Relaxed structures: LaCrGe3

The amount of Ni in LaCrGe3 was varied, by putting it in place of one Cr atom in cells of 30 and 20 atoms. In each cell the atoms and the lattice relaxed.

Ni substituting for Cr in LaCrGe3 (P63/mmc), 16.7% Ni, spin-polarized, relaxed in PBE (GPAW):
{"group": "R-3", "cell": {"a": 10.757, "c": 17.33}, "sites": [["Cr", "3b", 0, 0, 0.5], ["Cr", "6c", 0, 0, 0.1664], ["Cr", "6c", 0, 0, 0.3331], ["Ge", "18f", 0.0001, 0.809, 0.2497], ["Ge", "18f", 0.0004, 0.1914, 0.4163], ["Ge", "18f", 0.0004, 0.8093, 0.9184], ["La", "18f", 0, 0.6673, 0.0826], ["Ni", "3a", 0, 0, 0]]}
